Orthorhombic NbWRu2Ni2 from first principles

This crystal was modelled from NbWRu2Co2 (Imm2; itself made from NbCo2 by substitution) by replacing Co by Ni.

Method
Structure relaxed by r2SCAN in our DFT code. Relaxed separately: the hybrid HSE06 (our DFT code) and the machine-learned potential SevenNet-0.

Computing times, on virtual CPUs of a shared AMD EPYC server
Method | k-points | One run
r2SCAN (our DFT code) | 11×11×11 | 2.5 min on 1 CPU
TM (VASP) | 11×11×11 | not given
r2SCAN (our DFT code, second run) | 11×11×11 | 1.7 min on 1 CPU
HSE06 (our DFT code) | 9×9×9 | 71 s on 8 CPUs
SevenNet-0 | n/a | under 1 s on 1 CPU
One run is the wall time to compute the 6-atom cell from scratch, at fixed geometry with those k-points, plus any analysis of its bands, orbitals and charges, which differs between methods.

A machine-learned potential finds that this structure, once disturbed, distorts and gains at least 36 meV per atom. The properties listed below are for a state with no moment on Ni. HSE06 tends to make a metal's bands too wide and its moments too large, so a GGA is often nearer to measurement. The density of states is a broadened average over interpolated bands, and can be 20% or more from the value at the Fermi level itself.

Structure
The crystal is orthorhombic (Imm2). Its primitive cell in fractional coordinates:
a, b, c = 4.897, 4.897, 4.897 Å; α, β, γ = 118.54°, 122.52°, 89.12°
Ni 0.8742 0.624 0.2502
Ni 0.3738 0.624 0.7498
Nb 0.9936 0.9936 0
Ru 0.3747 0.6241 0.2494
Ru 0.3747 0.1253 0.7506
W 0.759 0.259 0.5

Properties
Method | Formation energy (eV/atom) | Volume per atom (Å³) | Density of states at E_F (states/eV per atom)
r2SCAN | 0.023 | 13.71 | 1.21
HSE06 | 0.082 | 13.56 | 0.77
SevenNet-0 | −0.130 | 13.87 | n/a

It has no band gap in r2SCAN. It has none in HSE06 either.

Stability
At 0 K, SevenNet-0 finds a vibration that is very soft or unstable. In r2SCAN it is unstable against its elements.